Relaxed structures: YCI

Sheets with different numbers of (001) layers were taken from layered YCI, stacked as in the bulk. Each sheet stands free in vacuum, and its atoms and in-plane lattice relaxed.

YCI (C2/m), relaxed in r2SCAN+D3(BJ) (VASP):
{"group": "C2/m", "cell": {"a": 7.239, "b": 3.885, "c": 10.493, "beta": 93.81}, "sites": [["C", "4i", 0.0761, 0.5, 0.9681], ["I", "4i", 0.1736, 0, 0.6679], ["Y", "4i", 0.1453, 0, 0.1321]]}

YCI (C2/m), relaxed in rev-vdW-DF2 (Quantum ESPRESSO):
{"group": "C2/m", "cell": {"a": 7.243, "b": 3.878, "c": 10.448, "beta": 93.82}, "sites": [["C", "4i", 0.0766, 0.5, 0.9683], ["I", "4i", 0.1735, 0, 0.666], ["Y", "4i", 0.1444, 0, 0.1326]]}

A sheet of YCI (C2/m), 1 layer, relaxed in r2SCAN+D3(BJ) (VASP):
6
Lattice="3.8902 0 0 -1.9451 3.6265 0 0 0 19.9547" pbc="T T F"
I 1.945 2.14 6.499
Y 0 0.966 8.596
C 0 3.052 9.647
C 1.945 0.574 10.308
Y 1.945 2.66 11.359
I 0 1.486 13.455

A sheet of YCI (C2/m), 1 layer, relaxed in rev-vdW-DF2 (Quantum ESPRESSO):
6
Lattice="3.8821 0 0 -1.941 3.6265 0 0 0 19.9547" pbc="T T F"
I 1.941 2.141 6.5
Y 0 0.958 8.596
C 0 3.048 9.651
C 1.941 0.579 10.304
Y 1.941 2.668 11.358
I 0 1.486 13.455

A sheet of YCI (C2/m), 2 layers, relaxed in r2SCAN+D3(BJ) (VASP):
12
Lattice="3.8881 0 0 -1.9441 3.6242 0 0 0 30.3681" pbc="T T F"
I 1.944 2.133 6.471
Y 0 0.96 8.568
C 0 3.046 9.618
C 1.944 0.569 10.281
Y 1.944 2.655 11.332
I 0 1.482 13.425
I 1.944 2.85 16.944
Y 0 1.677 19.036
C 1.944 0.139 20.087
C 1.944 1.286 20.75
Y 1.944 3.372 21.8
I 0 2.199 23.897

A sheet of YCI (C2/m), 2 layers, relaxed in rev-vdW-DF2 (Quantum ESPRESSO):
12
Lattice="3.8807 0 0 -1.9403 3.6242 0 0 0 30.3681" pbc="T T F"
I 1.94 2.129 6.487
Y 0 0.947 8.584
C 0 3.038 9.638
C 1.94 0.569 10.294
Y 1.94 2.659 11.348
I 0 1.479 13.446
I 1.94 2.853 16.922
Y 0 1.673 19.02
C 1.94 0.139 20.074
C 1.94 1.295 20.73
Y 1.94 3.385 21.784
I 0 2.204 23.881
